PdCoNi5AgIn4 (Pmm2)

PdCoNi5AgIn4 was built from PdNi6AuIn4 (Pmm2; itself made from NiIn by substitution) by replacing Au by Ag, then replacing 16.7% of the Ni by Co in an ordered pattern.

How was it computed?
The geometry is from PBE (420 eV cutoff) under symmetry constraints. Values from the machine-learned potential SevenNet-0 follow a separate relaxation.

Computing times, on virtual CPUs of a shared Intel Xeon (Granite Rapids) server
Method | k-points | One run
PBE | 8×7×4 | 2.2 min on 16 CPUs
r2SCAN | 8×7×4 | 86 s on 16 CPUs
SevenNet-0 | n/a | under 1 s on 1 CPU
One run is the wall time to compute the 12-atom cell from scratch, at fixed geometry with those k-points, plus any analysis of its bands, orbitals and charges, which differs between methods.

A machine-learned potential finds that this structure, once disturbed, distorts and gains at least 9 meV per atom. The density of states is a broadened average over interpolated bands, and can be 20% or more from the value at the Fermi level itself. Bulk PdCoNi5AgIn4 was computed with parallel spins. At its relaxed geometry under PBE, one antiparallel start ends within 15 meV per magnetic atom, so the true order is left open.

Where are the atoms?
data_PdCoNi5AgIn4
_symmetry_space_group_name_H-M 'Pmm2'
_symmetry_Int_Tables_number 25
_cell_length_a 4.439
_cell_length_b 5.158
_cell_length_c 8.889
_cell_angle_alpha 90
_cell_angle_beta 90
_cell_angle_gamma 90
loop_
_atom_site_label
_atom_site_fract_x
_atom_site_fract_y
_atom_site_fract_z
Co1 0 0.5 0.9951
Ni1 0 0.251 0.7461
Ni2 0 0 0.5047
Ni3 0 0.2516 0.2531
Pd1 0 0.5 0.5014
In1 0.5 0.5 0.8121
In2 0 0 0.9991
In3 0.5 0.5 0.1647
In4 0.5 0 0.3537
Ag1 0.5 0 0.6707

What does the calculation predict?
Method | Formation energy (eV/atom) | Spin moment per atom (μB) | Volume per atom (Å³) | Density of states within 0.4 eV of E_F (states/eV per atom)
PBE | 0.029 | 0.11 | 16.96 | 0.85
SevenNet-0 | 0.003 | n/a | 16.68 | n/a

It has no band gap in PBE, and the states at the Fermi level are mainly Ni d and Co d.

What is known of its stability?
At 0 K, SevenNet-0 finds it unstable, with imaginary vibration at the zone centre (down to 51i cm⁻¹). In PBE it is unstable against its elements.